Relaxed structures: Ca2PtNiN

In Ca2PtNiN, a fraction x of the Ni atoms was replaced by Fe. Every composition used one cell of 10 atoms with 2 of these sites, and the atoms and the lattice relaxed.

Ca4Pt2FeNiN2 (I4/mmm), spin-polarized, relaxed in PBEsol:
{"group": "I4/mmm", "cell": {"a": 6.949, "c": 6.998}, "sites": [["Ca", "8f", 0.25, 0.25, 0.25], ["Fe", "2a", 0, 0, 0], ["N", "4e", 0, 0, 0.2477], ["Ni", "2b", 0, 0, 0.5], ["Pt", "4c", 0, 0.5, 0]]}

Ca2PtFeN (P4/mmm), spin-polarized, relaxed in r2SCAN:
{"group": "P4/mmm", "cell": {"a": 4.904, "c": 3.734}, "sites": [["Ca", "2e", 0, 0.5, 0.5], ["Fe", "1a", 0, 0, 0], ["N", "1b", 0, 0, 0.5], ["Pt", "1c", 0.5, 0.5, 0]]}

Ca2PtFeN (P4/mmm), spin-polarized, relaxed in PBEsol:
{"group": "P4/mmm", "cell": {"a": 4.901, "c": 3.502}, "sites": [["Ca", "2e", 0, 0.5, 0.5], ["Fe", "1a", 0, 0, 0], ["N", "1b", 0, 0, 0.5], ["Pt", "1c", 0.5, 0.5, 0]]}

Ca2PtFeN (P4/mmm), spin-polarized, relaxed in HSE06:
{"group": "P4/mmm", "cell": {"a": 4.935, "c": 3.768}, "sites": [["Ca", "2e", 0, 0.5, 0.5], ["Fe", "1a", 0, 0, 0], ["N", "1b", 0, 0, 0.5], ["Pt", "1c", 0.5, 0.5, 0]]}
